Trigonal Mn2Ni3Sb from first principles

The starting structure is that of Mn2Pd3Sn (P-3m1), with Pd replaced by Ni, and Sn replaced by Sb.

Method
VASP relaxed the atoms and the lattice in PBE, with PBE PAW potentials (Mn_pv, Ni_pv, Sb), a 520 eV cutoff, Gaussian smearing of 0.1 eV and 7×7×3 k-points along the computed cell's own vectors. The spins are collinear and spin–orbit coupling is left out, so no moment has an orbital part. An atom's moment is the part within a sphere round it, so the atoms' moments needn't add up to the cell's. In a test, such moments on V to Ni lay typically 0.2 to 0.4 μB from measured ordered moments. In a test, a search of spin orders like the one below ended with antiparallel spins for three in four known antiferromagnets, and with parallel ones for seven in eight ferromagnets.

Computing times, on virtual CPUs of a shared server
Method | k-points | Work | Runs | Total CPU time
PBE (VASP) | 7×7×3 | 1 cell of 12 atoms, relaxed | 5 | 2.8 h
A total includes any relaxation, mostly from another method's geometry, and further runs for band edges, spin states, other properties or references, whose cells and meshes can differ.

The PBE formation energy is against the pure elements, each relaxed by the same method, and has no fitted corrections. In a test on known compounds, such values lay typically 0.05 eV per atom from measured enthalpies, and over 0.18 in one case of ten. It doesn't show whether the crystal is stable against other compounds.

Results
Net spin moment of the 12-atom cell: PBE gives 16.93 μB
Formation energy: PBE gives −0.071 eV/atom
Volume: PBE gives 13.41 Å³ per atom

In PBE the state given has parallel spins, and no gap or one of under 0.1 eV. Its spins started with sizes of 4 μB on Mn and 1.5 μB on Ni. The crystal was first relaxed from a start with parallel spins, and two other patterns of signs were then tried at that geometry. The first state is the one given. The nearest other had antiparallel spins that cancel, and lay 2 meV per atom of Mn or Ni above it. So small a difference leaves the true order open. The relaxation kept the symmetry of the atoms and their starting spins. Any distortions of under 0.02 Å were then averaged out.

Structure
The crystal is trigonal (P-3m1). Its 12-atom cell in JSON:
{"lattice_angstrom": [[4.2116, 0.0, 0.0], [-2.1058, 3.6473, 0.0], [0.0, 0.0, 10.4746]], "species": ["Mn", "Mn", "Mn", "Mn", "Ni", "Ni", "Ni", "Ni", "Ni", "Ni", "Sb", "Sb"], "fractional": [[0.0, 0.0, 0.5], [0.3333, 0.6667, 0.1588], [0.6667, 0.3333, 0.8412], [0.0, 0.0, 0.0], [0.3333, 0.6667, 0.4201], [0.6667, 0.3333, 0.0764], [0.0, 0.0, 0.7592], [0.0, 0.0, 0.2408], [0.3333, 0.6667, 0.9236], [0.6667, 0.3333, 0.5799], [0.3333, 0.6667, 0.6704], [0.6667, 0.3333, 0.3296]]}

Spin moments in μB, in the same order of atoms:
PBE: 3.57 3.57 3.57 3.64 0.19 0.63 0.31 0.31 0.63 0.19 −0.02 −0.02